Relaxed structures from a DFT study of Sn on Si's site in RuSi (P213)

They can include metastable forms and reference structures, such as a clean host or a free molecule. Learned potentials proposed many of the starting structures, and made any amorphous part.

A periodic cell (Ru36Si35Sn, charge -2), relaxed in DD-RSH-CAM:
72
Lattice="0 -4.7051 -9.4102 -9.4102 0 4.7051 -4.7051 9.4102 0" pbc="T T T"
Ru -5.293 2.871 -7.63
Si -2.779 -2.762 -7.477
Si -5.143 5.067 -6.663
Si -5.091 -4.326 -6.648
Si -5.107 0.405 -6.639
Ru -7.587 -0.586 -6.472
Ru -2.914 -0.563 -6.482
Ru -7.602 4.13 -6.497
Ru -6.46 -2.972 -5.321
Ru -1.777 -2.915 -5.294
Ru -11.187 1.775 -5.28
Ru -6.477 1.782 -5.26
Si -9.038 -1.957 -5.161
Si -4.262 -1.978 -5.133
Si -8.986 2.769 -5.105
Si -4.304 2.769 -5.108
Ru -8.931 -4.234 -4.253
Si -11.349 -0.405 -4.319
Si -6.608 -0.384 -4.267
Si -1.93 -0.404 -4.295
Si -11.355 4.242 -4.337
Si -6.624 4.294 -4.303
Ru -8.844 0.571 -4.174
Ru -4.103 0.605 -4.141
Ru -8.813 5.219 -4.134
Ru -4.18 5.275 -4.14
Ru -10.025 -1.788 -2.95
Ru -5.125 -1.758 -2.972
Ru -9.976 2.907 -2.917
Ru -5.285 2.9 -2.915
Ru -5.285 7.613 -2.925
Sn -7.469 -2.774 -2.774
Si -12.17 1.929 -2.762
Si -2.762 1.962 -2.775
Si -7.483 6.66 -2.779
Si -7.475 1.922 -2.748
Si -9.835 0.418 -1.967
Si -5.125 5.1 -1.957
Si -5.11 0.414 -1.944
Si -9.784 5.11 -1.909
Ru -2.896 -0.554 -1.768
Ru -7.662 -0.432 -1.759
Ru -12.335 4.096 -1.779
Ru -7.618 4.115 -1.779
Ru -2.928 4.155 -1.794
Ru -11.169 1.772 -0.573
Ru -1.822 1.793 -0.593
Ru -6.479 6.463 -0.592
Ru -6.466 1.796 -0.535
Si -8.988 -1.9 -0.379
Si -8.99 2.764 -0.384
Si -4.275 2.756 -0.41
Ru -11.133 6.441 -0.436
Si -8.972 7.45 -0.411
Si -4.306 7.455 -0.427
Si -6.645 -0.428 0.416
Si -11.373 4.28 0.425
Si -6.616 4.275 0.403
Si -6.642 8.99 0.407
Ru -8.835 0.579 0.618
Ru -4.129 0.553 0.571
Ru -8.78 5.258 0.59
Ru -4.119 5.27 0.568
Ru -9.983 2.939 1.795
Ru -5.244 2.913 1.788
Ru -9.941 7.615 1.805
Si -7.445 1.941 1.931
Si -12.143 6.608 1.919
Si -7.462 6.633 1.958
Si -9.824 0.388 2.778
Si -9.782 5.115 2.78
Ru -12.313 8.793 2.892

A periodic cell (Ru36Si35Sn, charge -1, net moment 1 μB), relaxed in DD-RSH-CAM:
72
Lattice="0 -4.7051 -9.4102 -9.4102 0 4.7051 -4.7051 9.4102 0" pbc="T T T"
Ru -5.298 2.878 -7.624
Si -2.786 -2.756 -7.472
Si -5.154 5.072 -6.661
Si -5.1 -4.315 -6.646
Si -5.115 0.412 -6.641
Ru -7.603 -0.574 -6.47
Ru -2.921 -0.557 -6.483
Ru -7.611 4.138 -6.488
Ru -6.476 -2.958 -5.319
Ru -1.781 -2.914 -5.287
Ru -11.192 1.78 -5.273
Ru -6.49 1.785 -5.261
Si -9.041 -1.953 -5.154
Si -4.281 -1.958 -5.128
Si -8.995 2.771 -5.105
Si -4.311 2.77 -5.106
Ru -8.948 -4.241 -4.251
Si -11.354 -0.402 -4.313
Si -6.616 -0.385 -4.274
Si -1.94 -0.403 -4.295
Si -11.363 4.25 -4.337
Si -6.638 4.301 -4.296
Ru -8.843 0.578 -4.153
Ru -4.116 0.6 -4.137
Ru -8.826 5.248 -4.135
Ru -4.163 5.279 -4.139
Ru -10.027 -1.783 -2.944
Ru -5.149 -1.744 -2.948
Ru -9.984 2.918 -2.915
Ru -5.284 2.915 -2.916
Ru -5.285 7.618 -2.925
Sn -7.486 -2.779 -2.781
Si -12.175 1.928 -2.763
Si -7.475 1.943 -2.752
Si -2.768 1.964 -2.775
Si -7.477 6.659 -2.773
Si -9.836 0.418 -1.953
Si -5.124 5.112 -1.952
Si -5.109 0.426 -1.932
Si -9.793 5.117 -1.911
Ru -2.9 -0.551 -1.772
Ru -12.346 4.097 -1.781
Ru -7.62 4.133 -1.781
Ru -2.925 4.156 -1.792
Ru -7.646 -0.444 -1.74
Ru -11.182 1.782 -0.567
Ru -1.82 1.799 -0.589
Ru -6.485 6.477 -0.581
Ru -6.477 1.807 -0.543
Si -8.996 -1.902 -0.384
Si -8.997 2.773 -0.395
Si -4.286 2.768 -0.407
Ru -11.137 6.457 -0.448
Si -8.976 7.466 -0.402
Si -4.308 7.459 -0.423
Si -6.643 -0.406 0.429
Si -11.369 4.281 0.418
Si -6.627 4.288 0.405
Si -6.652 8.995 0.408
Ru -8.848 0.588 0.6
Ru -4.136 0.563 0.572
Ru -8.798 5.265 0.586
Ru -4.129 5.271 0.565
Ru -9.985 2.934 1.793
Ru -5.262 2.921 1.789
Ru -9.954 7.619 1.806
Si -7.461 1.952 1.928
Si -12.157 6.626 1.93
Si -7.476 6.642 1.958
Si -9.835 0.394 2.768
Si -9.8 5.119 2.775
Ru -12.32 8.811 2.893
